Computed properties of In3GaSbAs3 (R3m)

This crystal was modelled from In3GaPAs3 (R3m; itself made from InAs by substitution) by replacing P by Sb.

How was it computed?
VASP relaxed the cell in PBE, with PBE PAW potentials (Ga_d, As, In_d, Sb), a 520 eV cutoff, Gaussian smearing of 0.1 eV. A copy was also relaxed with the machine-learned potential PET-OMat-S.

Computing times, on virtual CPUs of a shared server
Method | k-points | One run
PBE (VASP) | 9×9×9 | 3.8 min on 4 CPUs
revTPSS (VASP) | 9×9×9 | 5.9 min on 8 CPUs
PET-OMat-S | n/a | under 1 s on 1 CPU
One run is the wall time to compute the 8-atom cell from scratch, at fixed geometry with those k-points, plus any analysis of its bands, orbitals and charges, which differs between methods.

Where are the atoms?
The crystal is trigonal (R3m). Its primitive cell in JSON:
{"lattice_angstrom": [[-4.3815, 0.0, 0.0], [-2.1907, 3.7945, 0.0], [0.0, 2.5296, -14.3045]], "species": ["Sb", "Ga", "As", "As", "As", "In", "In", "In"], "fractional": [[0.5032, 0.9935, 0.5097], [0.191, 0.6181, 0.5729], [0.9989, 0.0022, 0.9967], [0.7488, 0.5024, 0.2463], [0.249, 0.502, 0.7471], [0.6863, 0.6274, 0.0589], [0.4363, 0.1273, 0.309], [0.9365, 0.1271, 0.8094]]}

What does the calculation predict?
Formation energy (eV/atom): PBE gives −0.225, PET-OMat-S gives −0.216
Volume per atom (Å³): PBE gives 29.73, PET-OMat-S gives 29.74
Bulk modulus (GPa): PET-OMat-S gives 47

It has no band gap in PBE. Local-orbital BLYP in the program SIESTA disagrees on the volume per atom, giving 31.92 Å³. The tight-binding model GFN1-xTB has no result, as it failed a test of convergence.

What is known of its stability?
At 0 K, PET-OMat-S finds no imaginary vibration in a supercell of 32 atoms.